ReLi2Cl6 (R-3)

This crystal was built from ReAg2Cl6 (R-3) by replacing Ag by Li.

Our DFT code relaxed the cell in rVV10, with our DFT code's soft PAW datasets, plane waves to 420 eV, Gaussian smearing of 0.02 eV. That geometry also served for the hybrid HSE06@PBE (GPAW) and optB86b-vdW (VASP).

Computing times, on virtual CPUs of a shared Intel Xeon (Granite Rapids) server
Method | k-points | One run
rVV10 (our DFT code) | 5×5×5 | 2 min on 1 CPU
optB86b-vdW (VASP) | 5×5×5 | not given
HSE06@PBE (GPAW) | 3×3×3 | not given
One run is the wall time to compute the 9-atom cell from scratch, at fixed geometry with those k-points, plus any analysis of its bands, orbitals and charges, which differs between methods.

The HSE06@PBE k-mesh misses a band edge, which was reached by a step of 0.16 eV along the rVV10 bands. Spin-orbit coupling is left out of the properties listed below, though the crystal holds Re. Bulk ReLi2Cl6 was computed with parallel spins. At its relaxed geometry under rVV10, the lower of two antiparallel starts ends about 20 meV per magnetic atom lower, so the moment, gap and stability given are not the ground state's. The geometry comes from the rVV10 functional, which tends to make lattice constants too large, by up to about 3%.

The crystal is trigonal (R-3). Its primitive cell in POSCAR format:
ReLi2Cl6
1.0
3.1208 -1.8018 -5.7042
-3.1208 -1.8018 -5.7042
0 3.6036 -5.7042
Cl Li Re
6 2 1
Direct
0.1195 0.7377 0.3957
0.7377 0.3957 0.1195
0.3957 0.1195 0.7377
0.6043 0.8805 0.2623
0.2623 0.6043 0.8805
0.8805 0.2623 0.6043
0.6938 0.6938 0.6938
0.3062 0.3062 0.3062
0.5 0.5 0.5

Property | Method and value
Band gap (eV) | rVV10 gives 0.92, HSE06@PBE gives 2.66, optB86b-vdW gives 0.83
Formation energy (eV/atom) | rVV10 gives −1.343
Spin moment per atom (μB) | rVV10 gives 0.33, HSE06@PBE gives 0.33, optB86b-vdW gives 0.33
Volume per atom (Å³) | rVV10 gives 21.38

In rVV10 the valence edge is mainly Re d and Cl p; the conduction edge is mainly Re d.

At 0 K, rVV10 finds no imaginary vibration at the zone centre.